Relaxed structures: ScPtPdNi

In ScPtPdNi, one Pd atom in 8 was replaced by Fe or Au. All runs used one cell of 32 atoms, in which the atoms and the lattice relaxed.

ScPtPdNi (Pmmm), spin-polarized, relaxed in r2SCAN:
{"group": "Pmmm", "cell": {"a": 3.785, "b": 3.929, "c": 3.954}, "sites": [["Ni", "1g", 0, 0.5, 0.5], ["Pd", "1f", 0.5, 0.5, 0], ["Pt", "1d", 0.5, 0, 0.5], ["Sc", "1a", 0, 0, 0]]}

ScPtPdNi (Pmmm), spin-polarized, relaxed in PBEsol:
{"group": "Pmmm", "cell": {"a": 3.786, "b": 3.871, "c": 3.923}, "sites": [["Ni", "1g", 0, 0.5, 0.5], ["Pd", "1f", 0.5, 0.5, 0], ["Pt", "1d", 0.5, 0, 0.5], ["Sc", "1a", 0, 0, 0]]}

Fe substituting for Pd in ScPtPdNi (Pmmm), 1 in 8, spin-polarized, relaxed in r2SCAN:
{"group": "Fmmm", "cell": {"a": 7.802, "b": 15.26, "c": 15.756}, "sites": [["Fe", "4a", 0, 0, 0], ["Ni", "16k", 0.25, 0.1242, 0.25], ["Ni", "16o", 0.2376, 0.1233, 0], ["Pd", "4b", 0, 0, 0.5], ["Pd", "8c", 0, 0.25, 0.25], ["Pd", "8h", 0, 0.2483, 0.5], ["Pd", "8i", 0, 0, 0.2523], ["Pt", "16j", 0.25, 0.25, 0.1245], ["Pt", "16n", 0.2409, 0, 0.1232], ["Sc", "16m", 0, 0.124, 0.3759], ["Sc", "16m", 0, 0.1282, 0.1289]]}

Fe substituting for Pd in ScPtPdNi (Pmmm), 1 in 8, spin-polarized, relaxed in PBEsol:
{"group": "Fmmm", "cell": {"a": 7.764, "b": 15.212, "c": 15.518}, "sites": [["Fe", "4a", 0, 0, 0], ["Ni", "16k", 0.25, 0.1243, 0.25], ["Ni", "16o", 0.2403, 0.1234, 0], ["Pd", "4b", 0, 0, 0.5], ["Pd", "8c", 0, 0.25, 0.25], ["Pd", "8h", 0, 0.2488, 0.5], ["Pd", "8i", 0, 0, 0.2517], ["Pt", "16j", 0.25, 0.25, 0.1247], ["Pt", "16n", 0.2424, 0, 0.123], ["Sc", "16m", 0, 0.1242, 0.3757], ["Sc", "16m", 0, 0.1269, 0.1272]]}

Au substituting for Pd in ScPtPdNi (Pmmm), 1 in 8, spin-polarized, relaxed in r2SCAN:
{"group": "Fmmm", "cell": {"a": 7.887, "b": 15.188, "c": 15.781}, "sites": [["Au", "4a", 0, 0, 0], ["Ni", "16k", 0.25, 0.1251, 0.25], ["Ni", "16o", 0.25, 0.1256, 0.5], ["Pd", "4b", 0, 0, 0.5], ["Pd", "8c", 0, 0.25, 0.25], ["Pd", "8h", 0, 0.2498, 0], ["Pd", "8i", 0, 0, 0.2504], ["Pt", "16j", 0.25, 0.25, 0.1249], ["Pt", "16n", 0.2497, 0, 0.3741], ["Sc", "16m", 0, 0.1251, 0.3752], ["Sc", "16m", 0, 0.1266, 0.1274]]}

Au substituting for Pd in ScPtPdNi (Pmmm), 1 in 8, spin-polarized, relaxed in PBEsol:
{"group": "Fmmm", "cell": {"a": 7.832, "b": 15.189, "c": 15.542}, "sites": [["Au", "4a", 0, 0, 0], ["Ni", "16k", 0.25, 0.1251, 0.25], ["Ni", "16o", 0.2498, 0.1255, 0], ["Pd", "4b", 0, 0, 0.5], ["Pd", "8c", 0, 0.25, 0.25], ["Pd", "8h", 0, 0.2499, 0], ["Pd", "8i", 0, 0, 0.2504], ["Pt", "16j", 0.25, 0.25, 0.1249], ["Pt", "16n", 0.2497, 0, 0.3742], ["Sc", "16m", 0, 0.125, 0.3752], ["Sc", "16m", 0, 0.1265, 0.1273]]}
